Relaxed structures: NbN

Biaxial strain was applied to NbN in the (0001) plane. Positive strain is tensile. The atoms and the rest of the lattice relaxed, so that the only stress is the imposed one.

NbN (P-6m2), relaxed in LAK (VASP):
{"group": "P-6m2", "cell": {"a": 2.977, "c": 2.906}, "sites": [["N", "1e", "2/3", "1/3", 0], ["Nb", "1b", 0, 0, 0.5]]}

NbN (P-6m2), relaxed in RPBE (SIESTA):
{"group": "P-6m2", "cell": {"a": 2.977, "c": 2.898}, "sites": [["N", "1e", "2/3", "1/3", 0], ["Nb", "1b", 0, 0, 0.5]]}

NbN (P-6m2), -1.5% biaxial strain in the (0001) plane, relaxed in r2SCAN (VASP):
{"group": "P-6m2", "cell": {"a": 2.909, "c": 2.892}, "sites": [["N", "1e", "2/3", "1/3", 0], ["Nb", "1b", 0, 0, 0.5]]}

NbN (P-6m2), -1.5% biaxial strain in the (0001) plane, relaxed in PBE (Quantum ESPRESSO):
{"group": "P-6m2", "cell": {"a": 2.915, "c": 2.897}, "sites": [["N", "1e", "2/3", "1/3", 0], ["Nb", "1b", 0, 0, 0.5]]}

NbN (P-6m2), -1.5% biaxial strain in the (0001) plane, relaxed in LAK (VASP):
{"group": "P-6m2", "cell": {"a": 2.932, "c": 2.92}, "sites": [["N", "1e", "2/3", "1/3", 0], ["Nb", "1b", 0, 0, 0.5]]}

NbN (P-6m2), -1.5% biaxial strain in the (0001) plane, relaxed in RPBE (SIESTA):
{"group": "P-6m2", "cell": {"a": 2.933, "c": 2.914}, "sites": [["N", "1e", "2/3", "1/3", 0], ["Nb", "1b", 0, 0, 0.5]]}

NbN (P-6m2), -3% biaxial strain in the (0001) plane, relaxed in r2SCAN (VASP):
{"group": "P-6m2", "cell": {"a": 2.864, "c": 2.909}, "sites": [["N", "1e", "2/3", "1/3", 0], ["Nb", "1b", 0, 0, 0.5]]}

NbN (P-6m2), -3% biaxial strain in the (0001) plane, relaxed in PBEsol (GPAW):
{"group": "P-6m2", "cell": {"a": 2.841, "c": 2.885}, "sites": [["N", "1e", "2/3", "1/3", 0], ["Nb", "1b", 0, 0, 0.5]]}

NbN (P-6m2), -3% biaxial strain in the (0001) plane, relaxed in PBE (Quantum ESPRESSO):
{"group": "P-6m2", "cell": {"a": 2.871, "c": 2.914}, "sites": [["N", "1e", "2/3", "1/3", 0], ["Nb", "1b", 0, 0, 0.5]]}

NbN (P-6m2), -3% biaxial strain in the (0001) plane, relaxed in LAK (VASP):
{"group": "P-6m2", "cell": {"a": 2.887, "c": 2.936}, "sites": [["N", "1e", "2/3", "1/3", 0], ["Nb", "1b", 0, 0, 0.5]]}

NbN (P-6m2), -3% biaxial strain in the (0001) plane, relaxed in RPBE (SIESTA):
{"group": "P-6m2", "cell": {"a": 2.888, "c": 2.931}, "sites": [["N", "1e", "2/3", "1/3", 0], ["Nb", "1b", 0, 0, 0.5]]}

NbN (P-6m2), -4.5% biaxial strain in the (0001) plane, relaxed in r2SCAN (VASP):
{"group": "P-6m2", "cell": {"a": 2.82, "c": 2.928}, "sites": [["N", "1e", "2/3", "1/3", 0], ["Nb", "1b", 0, 0, 0.5]]}

NbN (P-6m2), -4.5% biaxial strain in the (0001) plane, relaxed in PBEsol (GPAW):
{"group": "P-6m2", "cell": {"a": 2.797, "c": 2.905}, "sites": [["N", "1e", "2/3", "1/3", 0], ["Nb", "1b", 0, 0, 0.5]]}

NbN (P-6m2), -4.5% biaxial strain in the (0001) plane, relaxed in PBE (Quantum ESPRESSO):
{"group": "P-6m2", "cell": {"a": 2.827, "c": 2.933}, "sites": [["N", "1e", "2/3", "1/3", 0], ["Nb", "1b", 0, 0, 0.5]]}

NbN (P-6m2), -4.5% biaxial strain in the (0001) plane, relaxed in LAK (VASP):
{"group": "P-6m2", "cell": {"a": 2.843, "c": 2.954}, "sites": [["N", "1e", "2/3", "1/3", 0], ["Nb", "1b", 0, 0, 0.5]]}

NbN (P-6m2), -4.5% biaxial strain in the (0001) plane, relaxed in RPBE (SIESTA):
{"group": "P-6m2", "cell": {"a": 2.843, "c": 2.95}, "sites": [["N", "1e", "2/3", "1/3", 0], ["Nb", "1b", 0, 0, 0.5]]}

NbN (P-6m2), -4.5% biaxial strain in the (0001) plane, other dimensions held, relaxed in r2SCAN (VASP):
{"group": "P-6m2", "cell": {"a": 2.82, "c": 2.876}, "sites": [["N", "1e", "2/3", "1/3", 0], ["Nb", "1b", 0, 0, 0.5]]}

NbN (P-6m2), -4.5% biaxial strain in the (0001) plane, other dimensions held, relaxed in PBEsol (GPAW):
{"group": "P-6m2", "cell": {"a": 2.797, "c": 2.851}, "sites": [["N", "1e", "2/3", "1/3", 0], ["Nb", "1b", 0, 0, 0.5]]}

NbN (P-6m2), -4.5% biaxial strain in the (0001) plane, other dimensions held, relaxed in PBE (Quantum ESPRESSO):
{"group": "P-6m2", "cell": {"a": 2.827, "c": 2.881}, "sites": [["N", "1e", "2/3", "1/3", 0], ["Nb", "1b", 0, 0, 0.5]]}

NbN (P-6m2), -4.5% biaxial strain in the (0001) plane, other dimensions held, relaxed in LAK (VASP):
{"group": "P-6m2", "cell": {"a": 2.843, "c": 2.906}, "sites": [["N", "1e", "2/3", "1/3", 0], ["Nb", "1b", 0, 0, 0.5]]}

NbN (P-6m2), -4.5% biaxial strain in the (0001) plane, other dimensions held, relaxed in RPBE (SIESTA):
{"group": "P-6m2", "cell": {"a": 2.843, "c": 2.898}, "sites": [["N", "1e", "2/3", "1/3", 0], ["Nb", "1b", 0, 0, 0.5]]}
